Crystal record: Ga4SbAsBi2 (I-4)

This crystal was modelled from Ga2SbBi (I-42d) by replacing 50% of the Sb by As in an ordered pattern.

How was it computed?
Structure relaxed by r2SCAN in our DFT code. Relaxed separately: the hybrid HSE06 (our DFT code), PBEsol (our DFT code) and the machine-learned potential PET-OMat-S.

Computing times, on virtual CPUs of a shared AMD EPYC server
Method | k-points | One run
r2SCAN (our DFT code) | 8×8×8 | 3.5 min on 1 CPU
PBEsol (our DFT code) | 8×8×8 | 2.4 min on 1 CPU
r2SCAN+D4 (VASP) | 8×8×8 | not given
MGGAC (VASP) | 8×8×8 | not given
HSE06 (our DFT code) | 8×8×8 | 78 s on 16 CPUs
PET-OMat-S | n/a | under 1 s on 1 CPU
One run is the wall time to compute the 8-atom cell from scratch, at fixed geometry with those k-points, plus any analysis of its bands, orbitals and charges, which differs between methods.

Where are the atoms?
The crystal is tetragonal (I-4). Its primitive cell in POSCAR format:
Ga4SbAsBi2
1.0
-3.0646 3.0646 6.1014
3.0646 -3.0646 6.1014
3.0646 3.0646 -6.1014
Ga As Sb Bi
4 1 1 2
Direct
0.5974 0.6337 0.49
0.3663 0.8564 0.9637
0.1436 0.1073 0.51
0.8927 0.4026 0.0363
0.25 0.75 0.5
0.5 0.5 0
0.75 0.25 0.5
0 0 0

What does the calculation predict?
Property | r2SCAN | HSE06 | PBEsol | PET-OMat-S
Formation energy (eV/atom) | −0.162 | −0.177 | −0.064 | −0.079
Volume per atom (Å³) | 28.65 | 28.73 | 28.40 | 30.02
Bulk modulus (GPa) | n/a | 51 | 50 | 40
Shear modulus (GPa) | n/a | 32 | 27 | 25
Debye temperature from elasticity (K) | n/a | 241 | 222 | 213

It has no band gap in r2SCAN. It has none in HSE06 either. MGGAC in the program VASP disagrees on the band gap, giving 0.43 eV.

What is known of its stability?
At 0 K, r2SCAN finds no imaginary vibration at the zone centre. Its r2SCAN energy of mixing from Ga2SbBi and Ga2AsBi in the I-42d structure is +5 meV/atom.